Relaxed structures: WNbCo6

Biaxial strain was applied to WNbCo6 in the (001) plane. Positive strain is tensile. The atoms and the rest of the lattice relaxed, so that the only stress is the imposed one.

WNbCo6 (P4/mmm), +1.2% biaxial strain in the (001) plane, relaxed in r2SCAN (VASP):
{"group": "P4/mmm", "cell": {"a": 3.624, "c": 7.08}, "sites": [["Co", "1c", 0.5, 0.5, 0], ["Co", "1d", 0.5, 0.5, 0.5], ["Co", "4i", 0, 0.5, 0.2561], ["Nb", "1a", 0, 0, 0], ["W", "1b", 0, 0, 0.5]]}

WNbCo6 (P4/mmm), +1.2% biaxial strain in the (001) plane, relaxed in PBEsol (VASP):
{"group": "P4/mmm", "cell": {"a": 3.609, "c": 7.052}, "sites": [["Co", "1c", 0.5, 0.5, 0], ["Co", "1d", 0.5, 0.5, 0.5], ["Co", "4i", 0, 0.5, 0.2557], ["Nb", "1a", 0, 0, 0], ["W", "1b", 0, 0, 0.5]]}

WNbCo6 (P4/mmm), +2.4% biaxial strain in the (001) plane, relaxed in r2SCAN (VASP):
{"group": "P4/mmm", "cell": {"a": 3.667, "c": 7.002}, "sites": [["Co", "1c", 0.5, 0.5, 0], ["Co", "1d", 0.5, 0.5, 0.5], ["Co", "4i", 0, 0.5, 0.2562], ["Nb", "1a", 0, 0, 0], ["W", "1b", 0, 0, 0.5]]}

WNbCo6 (P4/mmm), +2.4% biaxial strain in the (001) plane, relaxed in PBEsol (VASP):
{"group": "P4/mmm", "cell": {"a": 3.652, "c": 6.971}, "sites": [["Co", "1c", 0.5, 0.5, 0], ["Co", "1d", 0.5, 0.5, 0.5], ["Co", "4i", 0, 0.5, 0.2559], ["Nb", "1a", 0, 0, 0], ["W", "1b", 0, 0, 0.5]]}

WNbCo6 (P4/mmm), +3.6% biaxial strain in the (001) plane, relaxed in r2SCAN (VASP):
{"group": "P4/mmm", "cell": {"a": 3.71, "c": 6.921}, "sites": [["Co", "1c", 0.5, 0.5, 0], ["Co", "1d", 0.5, 0.5, 0.5], ["Co", "4i", 0, 0.5, 0.2565], ["Nb", "1a", 0, 0, 0], ["W", "1b", 0, 0, 0.5]]}

WNbCo6 (P4/mmm), +3.6% biaxial strain in the (001) plane, relaxed in PBEsol (VASP):
{"group": "P4/mmm", "cell": {"a": 3.694, "c": 6.888}, "sites": [["Co", "1c", 0.5, 0.5, 0], ["Co", "1d", 0.5, 0.5, 0.5], ["Co", "4i", 0, 0.5, 0.256], ["Nb", "1a", 0, 0, 0], ["W", "1b", 0, 0, 0.5]]}

WNbCo6 (P4/mmm), +3.6% biaxial strain in the (001) plane, other dimensions held, relaxed in r2SCAN (VASP):
{"group": "P4/mmm", "cell": {"a": 3.71, "c": 7.159}, "sites": [["Co", "1c", 0.5, 0.5, 0], ["Co", "1d", 0.5, 0.5, 0.5], ["Co", "4i", 0, 0.5, 0.2574], ["Nb", "1a", 0, 0, 0], ["W", "1b", 0, 0, 0.5]]}

WNbCo6 (P4/mmm), +3.6% biaxial strain in the (001) plane, other dimensions held, relaxed in PBEsol (VASP):
{"group": "P4/mmm", "cell": {"a": 3.694, "c": 7.131}, "sites": [["Co", "1c", 0.5, 0.5, 0], ["Co", "1d", 0.5, 0.5, 0.5], ["Co", "4i", 0, 0.5, 0.257], ["Nb", "1a", 0, 0, 0], ["W", "1b", 0, 0, 0.5]]}
